Computed properties of Sr2Ag2AsSb (P-6m2)

Sr2Ag2AsSb was modelled from Sr2Ag2AsBi (P-6m2; itself made from EuAgAs by substitution) by replacing Bi by Sb.

PBE: plane-wave DFT (Quantum ESPRESSO), gave the structure
PET-MAD-S 1.6: machine-learned potential, relaxed for itself

Computing times, on virtual CPUs of a shared server
Method | k-points | One run
PBE (Quantum ESPRESSO) | 10×10×5 | 91 s on 6 CPUs
r2SCAN (VASP) | 10×10×5 | not given
PET-MAD-S 1.6 | n/a | under 1 s on 1 CPU
One run is the wall time to compute the 6-atom cell from scratch, at fixed geometry with those k-points, plus any analysis of its bands, orbitals and charges, which differs between methods.

The density of states is a broadened average over interpolated bands, and can be 20% or more from the value at the Fermi level itself. The orbitals' densities at the program's own Fermi level add up to more than the PBE density of states. Two such values in three are over 10% too low, and some by half.

The crystal is hexagonal (P-6m2). Its primitive cell in POSCAR format:
Sr2Ag2AsSb
1.0
4.7004 0 0
-2.3502 4.0706 0
0 0 8.5838
As Sr Ag Sb
1 2 2 1
Direct
0.3333 0.6667 0
0 0 0.2412
0 0 0.7588
0.3333 0.6667 0.5
0.6667 0.3333 0
0.6667 0.3333 0.5

At 0 K, PET-MAD-S 1.6 finds no imaginary vibration in a supercell of 48 atoms.

Formation energy (eV/atom): PBE gives −0.761, PET-MAD-S 1.6 gives −0.888
Volume per atom (Å³): PBE gives 27.37, PET-MAD-S 1.6 gives 26.76
Bulk modulus (GPa): PET-MAD-S 1.6 gives 48
Density of states at E_F (states/eV per atom): PBE gives 0.03

It has no band gap in PBE.